Hexagonal FeIr2Ni from first principles

FeIr2Ni was derived from FeCo2Ni (P-6m2; itself made from Co by substitution) by replacing Co by Ir.

How was it computed?
Quantum ESPRESSO relaxed the cell in PBEsol, with GBRV 1.5 ultrasoft PBEsol pseudopotentials, cutoffs of 45 Ry for the orbitals and 360 Ry for the density, and Gaussian smearing of 0.1 eV. A copy was also relaxed with the machine-learned potential PET-OMat-S and PBE (VASP).

Computing times, on virtual CPUs of a shared server
Method | k-points | One run
PBEsol (Quantum ESPRESSO) | 17×17×5 | 2.2 min on 8 CPUs
PBE (VASP) | 17×17×5 | not given
PET-OMat-S | n/a | under 1 s on 1 CPU
One run is the wall time to compute the 4-atom cell from scratch, at fixed geometry with those k-points, plus any analysis of its bands, orbitals and charges, which differs between methods.

The density of states is a broadened average over interpolated bands, and can be 20% or more from the value at the Fermi level itself. The Fermi velocity is from interpolated bands, which at times puts it 10 to 20% too low. The spins were started parallel, and another order may lie lower.

Where are the atoms?
{"space_group": "P-6m2 (No. 187)", "abc_angstrom": [2.655, 2.655, 8.18], "angles": [90, 90, 120], "sites": [["Fe", "1f", 0.6667, 0.3333, 0.5], ["Ir", "2g", 0, 0, 0.2532], ["Ni", "1e", 0.6667, 0.3333, 0]]}

What is known of its stability?
At 0 K, PET-OMat-S finds no imaginary vibration in a supercell of 64 atoms.

What does the calculation predict?
Property | PBEsol | PET-OMat-S | PBE
Formation energy (eV/atom) | −0.014 | −0.016 | −0.021
Spin moment per atom (μB) | 0.36 | n/a | 0.39
Volume per atom (Å³) | 12.49 | 12.79 | 13.00
Bulk modulus (GPa) | n/a | 284 | n/a
Density of states at E_F (states/eV per atom) | 1.11 | n/a | 1.22
Mean Fermi velocity (10⁵ m/s) | 3.1 | n/a | 2.9

It has no band gap in PBEsol, and the states at the Fermi level are mainly Ir d, Ni d and Fe d.